SnPbAuBr7 (P1)

SnPbAuBr7 was modelled from Pb2AuI7 (P-1) by replacing 50% of the Pb by Sn in an ordered pattern, then replacing I by Br.

How was it computed?
Our DFT code relaxed the cell in r2SCAN, with our DFT code's soft PAW datasets, plane waves to 500 eV, Gaussian smearing of 0.02 eV. That geometry also served for the hybrid HSE06 (VASP).

Computing times, on virtual CPUs of a shared AMD EPYC server
Method | k-points | One run
r2SCAN (our DFT code) | 6×4×2 | 1.9 min on 1 CPU
MS2 (GPAW) | 6×4×2 | not given
r2SCAN-L (VASP) | 6×4×2 | not given
DD-r2SCANH (VASP) | 3×2×1 | not given
HSE06 (VASP) | 3×2×1 | not given
One run is the wall time to compute the 10-atom cell from scratch, at fixed geometry with those k-points, plus any analysis of its bands, orbitals and charges, which differs between methods. One run of DD-r2SCANH (VASP) leaves out the run for its permittivity.

Spin-orbit coupling is left out of the properties listed below, though the crystal holds Pb. The formation energy's elemental references include the Br2 molecule.

Where are the atoms?
data_SnPbAuBr7
_symmetry_space_group_name_H-M 'P1'
_symmetry_Int_Tables_number 1
_cell_length_a 4.415
_cell_length_b 6.96
_cell_length_c 11.583
_cell_angle_alpha 75.32
_cell_angle_beta 82.88
_cell_angle_gamma 72.66
loop_
_atom_site_label
_atom_site_fract_x
_atom_site_fract_y
_atom_site_fract_z
Br1 0.0223 0.9988 0.5
Br2 0.0175 0.9005 0.8104
Br3 0.993 0.1013 0.1895
Br4 0.2256 0.2873 0.8968
Br5 0.7826 0.7134 0.1017
Br6 0.306 0.4742 0.3684
Br7 0.7033 0.5201 0.6348
Au1 0.0052 0.0007 0.9999
Sn1 0.2793 0.2248 0.633
Pb1 0.6652 0.7788 0.3655

What does the calculation predict?
Property | Method and value
Band gap (eV) | r2SCAN gives 1.19, HSE06 gives 1.71
Formation energy (eV/atom) | r2SCAN gives −0.801
Volume per atom (Å³) | r2SCAN gives 32.83

In r2SCAN the gap is indirect; the valence edge is mainly Br p and Sn s; the conduction edge is mainly Br p and Au d. The hybrid DD-r2SCANH in the program VASP disagrees on the band gap, giving 2.16 eV.

What is known of its stability?
At 0 K, r2SCAN finds no imaginary vibration at the zone centre.